Relaxed structures: TiTaMo5

In TiTaMo5, every Ta atom was replaced by Al or Nb. Each began in the structure of TiTaMo5, and the atoms and the lattice relaxed within its symmetry.

TiTaMo5 (Fmm2), relaxed in PBEsol (our DFT code):
{"group": "Fmm2", "cell": {"a": 3.147, "b": 4.506, "c": 30.876}, "sites": [["Mo", "4a", 0, 0, 0.2851], ["Mo", "4a", 0, 0, 0.4265], ["Mo", "4a", 0, 0, 0.5734], ["Mo", "4a", 0, 0, 0.715], ["Mo", "4a", 0, 0, 0.856], ["Ta", "4a", 0, 0, 0.0001], ["Ti", "4a", 0, 0, 0.1438]]}

TiTaMo5 (Fmm2), relaxed in BEEF-vdW (VASP):
{"group": "Fmm2", "cell": {"a": 3.188, "b": 4.562, "c": 31.246}, "sites": [["Mo", "4a", 0, 0, 0.2852], ["Mo", "4a", 0, 0, 0.4265], ["Mo", "4a", 0, 0, 0.5733], ["Mo", "4a", 0, 0, 0.715], ["Mo", "4a", 0, 0, 0.8561], ["Ta", "4a", 0, 0, 0.0001], ["Ti", "4a", 0, 0, 0.1438]]}

TiTaMo5 (Fmm2), relaxed in HSE06 (our DFT code):
{"group": "Fmm2", "cell": {"a": 3.157, "b": 4.533, "c": 30.919}, "sites": [["Mo", "4a", 0, 0, 0.2855], ["Mo", "4a", 0, 0, 0.4261], ["Mo", "4a", 0, 0, 0.5732], ["Mo", "4a", 0, 0, 0.7157], ["Mo", "4a", 0, 0, 0.856], ["Ta", "4a", 0, 0, 0], ["Ti", "4a", 0, 0, 0.1435]]}

TiAlMo5 (Fmm2), relaxed in BEEF-vdW (VASP) (doubtful: the k-mesh, or the interpolation on it, may be too coarse):
{"group": "Fmm2", "cell": {"a": 3.192, "b": 4.491, "c": 30.878}, "sites": [["Al", "4a", 0, 0, 0.0001], ["Mo", "4a", 0, 0, 0.2861], ["Mo", "4a", 0, 0, 0.4298], ["Mo", "4a", 0, 0, 0.5698], ["Mo", "4a", 0, 0, 0.7143], ["Mo", "4a", 0, 0, 0.8581], ["Ti", "4a", 0, 0, 0.1417]]}

TiNbMo5 (Fmm2), relaxed in PBEsol (our DFT code):
{"group": "Fmm2", "cell": {"a": 3.146, "b": 4.487, "c": 30.966}, "sites": [["Mo", "4a", 0, 0, 0.2851], ["Mo", "4a", 0, 0, 0.4264], ["Mo", "4a", 0, 0, 0.5735], ["Mo", "4a", 0, 0, 0.715], ["Mo", "4a", 0, 0, 0.856], ["Nb", "4a", 0, 0, 0.0001], ["Ti", "4a", 0, 0, 0.1439]]}

TiNbMo5 (Fmm2), relaxed in BEEF-vdW (VASP):
{"group": "Fmm2", "cell": {"a": 3.186, "b": 4.542, "c": 31.339}, "sites": [["Mo", "4a", 0, 0, 0.2851], ["Mo", "4a", 0, 0, 0.4264], ["Mo", "4a", 0, 0, 0.5735], ["Mo", "4a", 0, 0, 0.715], ["Mo", "4a", 0, 0, 0.856], ["Nb", "4a", 0, 0, 0.0001], ["Ti", "4a", 0, 0, 0.1439]]}

TiNbMo5 (Fmm2), relaxed in HSE06 (our DFT code):
{"group": "Fmm2", "cell": {"a": 3.157, "b": 4.5, "c": 31.059}, "sites": [["Mo", "4a", 0, 0, 0.2855], ["Mo", "4a", 0, 0, 0.426], ["Mo", "4a", 0, 0, 0.5734], ["Mo", "4a", 0, 0, 0.7156], ["Mo", "4a", 0, 0, 0.8559], ["Nb", "4a", 0, 0, 0.9999], ["Ti", "4a", 0, 0, 0.1437]]}
